Relaxed structures: NbSnS2

In NbSnS2, one S atom in 16 was replaced by N, P or Se. All runs used one cell of 32 atoms, in which the atoms and the lattice relaxed.

NbSnS2 (P63/mmc), relaxed in PBEsol:
{"group": "P6_3/mmc", "cell": {"a": 3.297, "c": 17.315}, "sites": [["Nb", "2c", "1/3", "2/3", 0.25], ["S", "4e", 0, 0, 0.1602], ["Sn", "2a", 0, 0, 0]]}

N substituting for S in NbSnS2 (P63/mmc), 1 in 16, relaxed in PBEsol:
{"group": "P3m1", "cell": {"a": 6.564, "c": 17.234}, "sites": [["N", "1a", 0, 0, 0.319], ["Nb", "1b", "1/3", "2/3", 0.7521], ["Nb", "1c", "2/3", "1/3", 0.2538], ["Nb", "3d", 0.1596, 0.3193, 0.2546], ["Nb", "3d", 0.3299, 0.165, 0.7513], ["S", "1a", 0, 0, 0.159], ["S", "1a", 0, 0, 0.6583], ["S", "1a", 0, 0, 0.8419], ["S", "3d", 0.0001, 0.5, 0.3439], ["S", "3d", 0.0031, 0.5016, 0.1651], ["S", "3d", 0.5001, 0.0002, 0.6618], ["S", "3d", 0.5005, 0.0011, 0.8419], ["Sn", "1a", 0, 0, 0.4444], ["Sn", "1a", 0, 0, 0.9995], ["Sn", "3d", 0.001, 0.5005, 0.0027], ["Sn", "3d", 0.5004, 0.0008, 0.5028]]}

P substituting for S in NbSnS2 (P63/mmc), 1 in 16, relaxed in PBEsol:
{"group": "P3m1", "cell": {"a": 6.608, "c": 17.285}, "sites": [["Nb", "1b", "1/3", "2/3", 0.7501], ["Nb", "1c", "2/3", "1/3", 0.25], ["Nb", "3d", 0.1673, 0.3345, 0.2502], ["Nb", "3d", 0.332, 0.166, 0.7504], ["P", "1a", 0, 0, 0.3406], ["S", "1a", 0, 0, 0.1611], ["S", "1a", 0, 0, 0.6613], ["S", "1a", 0, 0, 0.8407], ["S", "3d", 0.0002, 0.5001, 0.8399], ["S", "3d", 0.5, 0, 0.3397], ["S", "3d", 0.5001, 0.0003, 0.6606], ["S", "3d", 0.5007, 0.0015, 0.1599], ["Sn", "1a", 0, 0, 0.002], ["Sn", "1a", 0, 0, 0.4907], ["Sn", "3d", 0.5002, 0.0003, 0.001], ["Sn", "3d", 0.5005, 0.0009, 0.4993]]}

Se substituting for S in NbSnS2 (P63/mmc), 1 in 16, relaxed in PBEsol:
{"group": "P3m1", "cell": {"a": 6.605, "c": 17.381}, "sites": [["Nb", "1b", "1/3", "2/3", 0.7501], ["Nb", "1c", "2/3", "1/3", 0.2485], ["Nb", "3d", 0.1686, 0.3373, 0.248], ["Nb", "3d", 0.3346, 0.1673, 0.7507], ["S", "1a", 0, 0, 0.1603], ["S", "1a", 0, 0, 0.6629], ["S", "1a", 0, 0, 0.84], ["S", "3d", 0.0001, 0.5, 0.338], ["S", "3d", 0.0007, 0.5003, 0.8398], ["S", "3d", 0.5001, 0.0002, 0.6607], ["S", "3d", 0.5004, 0.0009, 0.1585], ["Se", "1a", 0, 0, 0.345], ["Sn", "1a", 0, 0, 0.0003], ["Sn", "1a", 0, 0, 0.5079], ["Sn", "3d", 0.0003, 0.5002, 0.5], ["Sn", "3d", 0.0003, 0.5002, 0.9993]]}
